Relaxed structures: CdSe

In CdSe, every Se atom was replaced by S or Te. Each began in the structure of CdSe, and the atoms and the lattice relaxed within its symmetry.

CdSe (P63mc), relaxed in LDA (VASP):
{"group": "P6_3mc", "cell": {"a": 4.259, "c": 6.961}, "sites": [["Cd", "2b", "1/3", "2/3", 0.0003], ["Se", "2b", "1/3", "2/3", 0.3756]]}

CdSe (P63mc), relaxed in WC (SIESTA):
{"group": "P6_3mc", "cell": {"a": 4.298, "c": 6.972}, "sites": [["Cd", "2b", "1/3", "2/3", 0.9992], ["Se", "2b", "1/3", "2/3", 0.3766]]}

CdS (P63mc), relaxed in LDA (VASP):
{"group": "P6_3mc", "cell": {"a": 4.086, "c": 6.659}, "sites": [["Cd", "2b", "1/3", "2/3", 0.9999], ["S", "2b", "1/3", "2/3", 0.3759]]}

CdTe (P63mc), relaxed in LDA (VASP):
{"group": "P6_3mc", "cell": {"a": 4.534, "c": 7.446}, "sites": [["Cd", "2b", "1/3", "2/3", 0.0009], ["Te", "2b", "1/3", "2/3", 0.375]]}

CdS (P63mc), held on the lattice of CdSe, relaxed in LDA (VASP):
{"group": "P6_3mc", "cell": {"a": 4.259, "c": 6.961}, "sites": [["Cd", "2b", "1/3", "2/3", 0.9999], ["S", "2b", "1/3", "2/3", 0.3759]]}

CdS (P63mc), held on the lattice of CdSe, relaxed in WC (SIESTA):
{"group": "P6_3mc", "cell": {"a": 4.298, "c": 6.973}, "sites": [["Cd", "2b", "1/3", "2/3", 0.9991], ["S", "2b", "1/3", "2/3", 0.3768]]}
